Crystal record: AuMnV2O7 (C2)

AuMnV2O7 was built from AuFeV2O7 (C2; itself made from Mn2V2O7 by substitution) by replacing Fe by Mn.

Structure relaxed by PBE in the program Quantum ESPRESSO. Relaxed separately: the machine-learned potential PET-OMat-S.

Computing times, on virtual CPUs of a shared server
Method | k-points | One run
PBE (Quantum ESPRESSO) | 6×6×7 | 7 min on 16 CPUs
PET-OMat-S | n/a | under 1 s on 1 CPU
One run is the wall time to compute the 11-atom cell from scratch, at fixed geometry with those k-points, plus any analysis of its bands, orbitals and charges, which differs between methods.

The formation energy's elemental references include antiferromagnetic fcc Mn. The spins were started parallel, and another order may lie lower.

data_AuMnV2O7
_symmetry_space_group_name_H-M 'C2'
_symmetry_Int_Tables_number 5
_cell_length_a 7.519
_cell_length_b 8.086
_cell_length_c 5.123
_cell_angle_alpha 90
_cell_angle_beta 109.35
_cell_angle_gamma 90
loop_
_atom_site_label
_atom_site_fract_x
_atom_site_fract_y
_atom_site_fract_z
O1 0 0.5699 0.5
O2 0.2202 0.1649 0.7778
O3 0.1601 0.3343 0.2424
O4 0.1164 0.0031 0.265
V1 0.2942 0.0177 0.5841
Mn1 0 0.1728 0
Au1 0 0.7171 0

Mn has 6 O at 1.92 to 2.30 Å; V has 4 O at 1.70 to 1.79 Å.

Property | Method and value
Band gap (eV) | PBE gives 0.52
Formation energy (eV/atom) | PBE gives −1.797
Spin moment per atom (μB) | PBE gives 0.36
Volume per atom (Å³) | PBE gives 13.36, PET-OMat-S gives 13.67
Bulk modulus (GPa) | PET-OMat-S gives 66

In PBE the valence edge is mainly O p and Mn d; the conduction edge is mainly Mn d and V d.

At 0 K, PET-OMat-S finds no imaginary vibration in a supercell of 22 atoms.